Relaxed structures: Re2N

In Re2N, every Re atom was replaced by Mo, Tc, Ta or Ir. Each began in the structure of Re2N, and the atoms and the lattice relaxed within its symmetry.

Mo2N (P63/mmc), relaxed in PBE (Quantum ESPRESSO):
{"group": "P6_3/mmc", "cell": {"a": 2.867, "c": 10.204}, "sites": [["Mo", "4f", "1/3", "2/3", 0.1127], ["N", "2d", "1/3", "2/3", 0.75]]}

Tc2N (P63/mmc), relaxed in PBE (Quantum ESPRESSO):
{"group": "P6_3/mmc", "cell": {"a": 2.832, "c": 9.725}, "sites": [["N", "2d", "1/3", "2/3", 0.75], ["Tc", "4f", "1/3", "2/3", 0.1079]]}

Ta2N (P63/mmc), relaxed in PBE (Quantum ESPRESSO):
{"group": "P6_3/mmc", "cell": {"a": 2.948, "c": 10.822}, "sites": [["N", "2d", "1/3", "2/3", 0.75], ["Ta", "4f", "1/3", "2/3", 0.1162]]}

Ta2N (P63/mmc), held on the lattice of Re2N, relaxed in PBE (Quantum ESPRESSO):
{"group": "P6_3/mmc", "cell": {"a": 2.855, "c": 9.858}, "sites": [["N", "2d", "1/3", "2/3", 0.75], ["Ta", "4f", "1/3", "2/3", 0.1134]]}
